Relaxed structures: CrIBr2

In CrIBr2, the spins of the Cr atoms were started parallel, alternating in sign from one plane of Cr to the next, or absent. Indices refer to the conventional cell of the ordered crystal (C2). The atoms, the lattice and the sizes of the moments relaxed in each state.

CrIBr2 (C2), spins ferromagnetic, relaxed in r2SCAN+rVV10:
{"group": "C2", "cell": {"a": 6.571, "b": 11.186, "c": 6.726, "beta": 106.16}, "sites": [["Br", "4c", 0.2064, 0.9981, 0.223], ["Br", "4c", 0.2391, 0.6765, 0.2122], ["Cr", "2a", 0, 0.1629, 0], ["Cr", "2a", 0, 0.8341, 0], ["I", "4c", 0.2418, 0.3269, 0.2509]]}

CrIBr2 (C2), spins ferromagnetic, relaxed in rVV10:
{"group": "C2", "cell": {"a": 6.623, "b": 11.272, "c": 6.679, "beta": 106.33}, "sites": [["Br", "4c", 0.2088, 0.9981, 0.2281], ["Br", "4c", 0.2394, 0.6756, 0.2166], ["Cr", "2a", 0, 0.1631, 0], ["Cr", "2a", 0, 0.834, 0], ["I", "4c", 0.2415, 0.3277, 0.2548]]}

CrIBr2 (C2), spins alternating (001) planes, relaxed in r2SCAN+rVV10:
{"group": "C2", "cell": {"a": 6.572, "b": 11.189, "c": 6.738, "beta": 106.25}, "sites": [["Br", "4c", 0.2068, 0.9982, 0.2227], ["Br", "4c", 0.2395, 0.6765, 0.212], ["Cr", "2a", 0, 0.1629, 0], ["Cr", "2a", 0, 0.8341, 0], ["I", "4c", 0.2423, 0.3269, 0.2506]]}

CrIBr2 (C2), spins alternating (001) planes, relaxed in rVV10:
{"group": "C2", "cell": {"a": 6.622, "b": 11.27, "c": 6.688, "beta": 106.53}, "sites": [["Br", "4c", 0.2096, 0.9982, 0.228], ["Br", "4c", 0.2402, 0.6755, 0.2166], ["Cr", "2a", 0, 0.1631, 0], ["Cr", "2a", 0, 0.834, 0], ["I", "4c", 0.2424, 0.3277, 0.2546]]}

CrIBr2 (C2), spins alternating (100) planes, relaxed in r2SCAN+rVV10:
{"group": "C2", "cell": {"a": 6.565, "b": 11.187, "c": 6.739, "beta": 106.04}, "sites": [["Br", "4c", 0.2055, 0.9982, 0.2225], ["Br", "4c", 0.2389, 0.6764, 0.2122], ["Cr", "2a", 0, 0.163, 0], ["Cr", "2a", 0, 0.8341, 0], ["I", "4c", 0.2416, 0.3269, 0.2508]]}

CrIBr2 (C2), spins alternating (100) planes, relaxed in rVV10:
{"group": "C2", "cell": {"a": 6.608, "b": 11.263, "c": 6.688, "beta": 106.18}, "sites": [["Br", "4c", 0.2079, 0.9982, 0.2275], ["Br", "4c", 0.2391, 0.6753, 0.217], ["Cr", "2a", 0, 0.1635, 0], ["Cr", "2a", 0, 0.8337, 0], ["I", "4c", 0.2413, 0.3279, 0.255]]}

CrIBr2 (C2), no spin, relaxed in r2SCAN+rVV10:
{"group": "C2", "cell": {"a": 6.422, "b": 10.289, "c": 6.708, "beta": 107.23}, "sites": [["Br", "4c", 0.2402, 0.9984, 0.2551], ["Br", "4c", 0.2406, 0.6739, 0.2046], ["Cr", "2a", 0, 0.1263, 0], ["Cr", "2a", 0, 0.8703, 0], ["I", "4c", 0.2422, 0.3294, 0.2375]]}

CrIBr2 (C2), no spin, relaxed in rVV10:
{"group": "C2", "cell": {"a": 6.507, "b": 10.423, "c": 6.703, "beta": 107.24}, "sites": [["Br", "4c", 0.2402, 0.6735, 0.2086], ["Br", "4c", 0.2419, 0.9985, 0.2591], ["Cr", "2a", 0, 0.1269, 0], ["Cr", "2a", 0, 0.8701, 0], ["I", "4c", 0.242, 0.3295, 0.2416]]}
